Relaxed structures: La4Zn2In

One point defect at a time was put into La4Zn2In: La-on-Zn antisite; In-on-La antisite (10-fold site); O interstitial. The perfect cell has 28 atoms. Its lattice was held, and the atoms relaxed.

La4Zn2In (R-3m), relaxed in PBEsol:
{"group": "R-3m", "cell": {"a": 5.223, "c": 25.079}, "sites": [["In", "3a", 0, 0, 0], ["La", "6c", 0, 0, 0.1339], ["La", "6c", 0, 0, 0.3866], ["Zn", "6c", 0, 0, 0.2578]]}

A neutral La-on-Zn antisite in La4Zn2In (R-3m), 28-atom cell, relaxed in PBEsol:
{"group": "R3m", "cell": {"a": 10.447, "c": 25.079}, "sites": [["In", "3a", 0, 0, 0.996], ["In", "9b", 0.001, 0.5005, 0.0004], ["La", "3a", 0, 0, 0.1318], ["La", "3a", 0, 0, 0.2769], ["La", "3a", 0, 0, 0.3959], ["La", "3a", 0, 0, 0.6144], ["La", "3a", 0, 0, 0.8621], ["La", "9b", 0.0001, 0.5001, 0.6099], ["La", "9b", 0.1704, 0.3408, 0.7194], ["La", "9b", 0.1806, 0.3612, 0.1965], ["La", "9b", 0.1832, 0.3663, 0.4698], ["Zn", "3a", 0, 0, 0.7386], ["Zn", "9b", 0.1674, 0.3348, 0.0733], ["Zn", "9b", 0.1675, 0.3351, 0.5922]]}

A neutral La-on-Zn antisite in La4Zn2In (R-3m), 28-atom cell, relaxed in r2SCAN:
{"group": "R3m", "cell": {"a": 10.625, "c": 25.637}, "sites": [["In", "3a", 0, 0, 0.9958], ["In", "9b", 0.0018, 0.5009, 0], ["La", "3a", 0, 0, 0.131], ["La", "3a", 0, 0, 0.2789], ["La", "3a", 0, 0, 0.3951], ["La", "3a", 0, 0, 0.6164], ["La", "3a", 0, 0, 0.8615], ["La", "9b", 0.002, 0.501, 0.6111], ["La", "9b", 0.1704, 0.3409, 0.7177], ["La", "9b", 0.18, 0.3601, 0.1967], ["La", "9b", 0.1841, 0.3682, 0.4692], ["Zn", "3a", 0, 0, 0.7404], ["Zn", "9b", 0.0002, 0.5001, 0.7424], ["Zn", "9b", 0.1676, 0.3351, 0.5899]]}

A neutral In-on-La antisite (10-fold site) in La4Zn2In (R-3m), 28-atom cell, relaxed in PBEsol:
{"group": "R3m", "cell": {"a": 10.447, "c": 25.079}, "sites": [["In", "3a", 0, 0, 0.4987], ["In", "3a", 0, 0, 0.868], ["In", "9b", 0.1725, 0.3451, 0.8346], ["La", "3a", 0, 0, 0.1052], ["La", "3a", 0, 0, 0.3621], ["La", "3a", 0, 0, 0.635], ["La", "9b", 0.0084, 0.5042, 0.896], ["La", "9b", 0.0283, 0.5142, 0.3634], ["La", "9b", 0.0698, 0.5349, 0.6331], ["La", "9b", 0.1693, 0.3387, 0.4514], ["Zn", "3a", 0, 0, 0.2373], ["Zn", "3a", 0, 0, 0.7569], ["Zn", "9b", 0.1692, 0.3385, 0.0941], ["Zn", "9b", 0.1698, 0.3396, 0.5731]]}

A neutral In-on-La antisite (10-fold site) in La4Zn2In (R-3m), 28-atom cell, relaxed in r2SCAN:
{"group": "R3m", "cell": {"a": 10.625, "c": 25.637}, "sites": [["In", "3a", 0, 0, 0.5001], ["In", "3a", 0, 0, 0.8673], ["In", "9b", 0.172, 0.3439, 0.8339], ["La", "3a", 0, 0, 0.1066], ["La", "3a", 0, 0, 0.3636], ["La", "3a", 0, 0, 0.6369], ["La", "9b", 0.0111, 0.5056, 0.8943], ["La", "9b", 0.0293, 0.5147, 0.3643], ["La", "9b", 0.0696, 0.5348, 0.6304], ["La", "9b", 0.169, 0.3379, 0.4538], ["Zn", "3a", 0, 0, 0.2408], ["Zn", "3a", 0, 0, 0.7573], ["Zn", "9b", 0.1674, 0.3348, 0.5747], ["Zn", "9b", 0.1689, 0.3378, 0.0912]]}

A neutral O interstitial in La4Zn2In (R-3m), 28-atom cell, relaxed in PBEsol:
29
Lattice="5.2233 -3.0157 8.3597 0 -6.0314 -8.3597 5.2233 3.0157 -8.3597" pbc="T T T"
La 5.399 -2.58 -13.166
La 5.076 -0.085 -10.137
Zn 5.257 -3.099 -10.017
La 7.915 -4.477 -9.911
La 2.703 -4.599 -9.563
In 5.482 -5.882 -8.372
In 7.566 -1.437 -8.37
In 5.15 2.748 -8.37
In 2.62 -1.503 -8.277
Zn 7.644 -4.634 -6.718
La 5.199 -2.907 -6.69
Zn 5.342 0.069 -6.717
Zn 2.578 -4.499 -6.463
La 4.912 -6.211 -5.105
La 1.672 -2.05 -4.833
La 8.3 -1.573 -4.806
O 9.906 -3.327 -4.383
La 7.744 -4.576 -3.568
La 4.959 -0.152 -3.507
La 3.195 -4.461 -3.288
Zn 5.471 -5.888 -1.934
Zn 2.485 -1.581 -1.861
Zn 7.78 -1.437 -1.658
La 5.203 -2.899 -1.203
La 5.005 -6.157 1.073
La 2.666 -1.476 1.338
La 7.917 -1.583 1.67
Zn 5.228 -3.057 1.896
La 5.569 -2.541 5.072
